Crystal record: In2ScAlO6 (P-6m2)

In2ScAlO6 was derived from La2ScAlO6 (P-6m2; itself made from YAlO3 by substitution) by replacing La by In.

How was it computed?
VASP relaxed the cell in PBEsol, with PBE PAW potentials (O, Al, Sc_sv, In_d), a 520 eV cutoff, Gaussian smearing of 0.02 eV. That geometry also served for the hybrid B3LYP (VASP). A copy was also relaxed with the machine-learned potential SevenNet-0.

Computing times, on virtual CPUs of a shared server
Method | k-points | One run
PBEsol (VASP) | 8×8×2 | 85 s on 1 CPU
rSCAN (VASP) | 8×8×2 | 6.3 min on 1 CPU
B3LYP (VASP) | 5×5×1 | 7.8 min on 2 CPUs
SevenNet-0 | n/a | under 1 s on 1 CPU
One run is the wall time to compute the 10-atom cell from scratch, at fixed geometry with those k-points, plus any analysis of its bands, orbitals and charges, which differs between methods.

Where are the atoms?
The crystal is hexagonal (P-6m2). Its primitive cell in POSCAR format:
In2ScAlO6
1.0
3.3624 0 0
-1.6812 2.9119 0
0 0 12.1374
O Al Sc In
6 1 1 2
Direct
0.3333 0.6667 0.6746
0 0 0.153
0 0 0.847
0.3333 0.6667 0.3254
0.6667 0.3333 0.5
0.6667 0.3333 0
0 0 0
0.3333 0.6667 0.5
0.6667 0.3333 0.7622
0.6667 0.3333 0.2378

Sc has 5 O at 1.94 to 2.12 Å; Al has 5 O at 1.86 to 1.94 Å; In has 6 O at 2.20 to 2.21 Å.

What does the calculation predict?
Band gap (eV): PBEsol gives 2.18, B3LYP gives 4.25
Formation energy (eV/atom): PBEsol gives −2.467, SevenNet-0 gives −2.413
Volume per atom (Å³): PBEsol gives 11.88, SevenNet-0 gives 12.28
Bulk modulus (GPa): SevenNet-0 gives 169
Harmonic-mean electron mass (m_e): PBEsol gives 0.272

In PBEsol the gap is indirect; the valence edge is mainly O p; the conduction edge is mainly In s and O s.

What is known of its stability?
At 0 K, SevenNet-0 finds no imaginary vibration in a supercell of 40 atoms.